Sc2SnSe4 (Fd-3m)

Sc2SnSe4 was derived from Sc2GeSe4 (Fd-3m) by replacing Ge by Sn.

Structure relaxed by r2SCAN in our DFT code. Also run on that structure: the hybrid HSE06 (VASP). Relaxed separately: PBEsol (our DFT code).

Computing times, on virtual CPUs of a shared AMD EPYC server
Method | k-points | One run
r2SCAN (our DFT code) | 4×4×4 | 33 s on 1 CPU
PBEsol (our DFT code) | 4×4×4 | 31 s on 1 CPU
GLLB-SC (GPAW) | 4×4×4 | not given
TM (VASP) | 4×4×4 | not given
HSE06 (VASP) | 2×2×2 | not given
DSH (VASP) | 2×2×2 | not given
One run is the wall time to compute the 14-atom cell from scratch, at fixed geometry with those k-points, plus any analysis of its bands, orbitals and charges, which differs between methods. One run of DSH (VASP) leaves out the run for its permittivity.

Band gap (eV): r2SCAN gives 0.77, HSE06 gives 1.23, PBEsol gives 0.52
Formation energy (eV/atom): r2SCAN gives −1.460, PBEsol gives −1.270
Volume per atom (Å³): r2SCAN gives 27.60, PBEsol gives 26.76
Bulk modulus (GPa): PBEsol gives 53
Harmonic-mean electron mass (m_e): r2SCAN gives 0.690, PBEsol gives 0.623
Harmonic-mean hole mass (m_e): r2SCAN gives 0.45, PBEsol gives 0.39

In r2SCAN the gap is indirect; the valence edge is mainly Se p, Sc d and Sn s; the conduction edge is mainly Sc d.

At 0 K, r2SCAN finds a vibration that is very soft or unstable, though PBEsol finds no imaginary vibration at the zone centre.

The crystal is cubic (Fd-3m). Its primitive cell in fractional coordinates:
a, b, c = 8.176, 8.176, 8.176 Å; α, β, γ = 60°, 60°, 60°
Sc 0.625 0.625 0.625
Sc 0.125 0.625 0.625
Sc 0.625 0.625 0.125
Sc 0.625 0.125 0.625
Sn 0 0 0
Sn 0.25 0.25 0.25
Se 0.8603 0.8603 0.8603
Se 0.3897 0.3897 0.3897
Se 0.8309 0.3897 0.3897
Se 0.4191 0.8603 0.8603
Se 0.8603 0.8603 0.4191
Se 0.3897 0.3897 0.8309
Se 0.3897 0.8309 0.3897
Se 0.8603 0.4191 0.8603

Sc has 6 Se at 2.73 Å; Sn has 4 Se at 2.80 Å.